Relaxed structures: Mo3VS8

In Mo3VS8, one Mo atom in 6 (site 1 of 3) was replaced by Sc or Re. All runs used one cell of 24 atoms, in which the atoms and the lattice relaxed.

Re substituting for Mo (site 1 of 3) in Mo3VS8 (Pmm2), 1 in 6, relaxed in PBE+D3(BJ):
{"group": "Amm2", "cell": {"a": 11.712, "b": 6.272, "c": 10.876}, "sites": [["Mo", "2a", 0, 0, 0.8326], ["Mo", "4d", 0, 0.2492, 0.5834], ["Mo", "4e", 0.5, 0.25, 0.417], ["Re", "2a", 0, 0, 0.3331], ["S", "4c", 0.134, 0, 0.1677], ["S", "4c", 0.1353, 0, 0.6664], ["S", "4c", 0.3696, 0, 0.8301], ["S", "4c", 0.3697, 0, 0.33], ["S", "8f", 0.1341, 0.2481, 0.416], ["S", "8f", 0.372, 0.2499, 0.087], ["V", "2b", 0.5, 0, 0.1666], ["V", "2b", 0.5, 0, 0.6666]]}
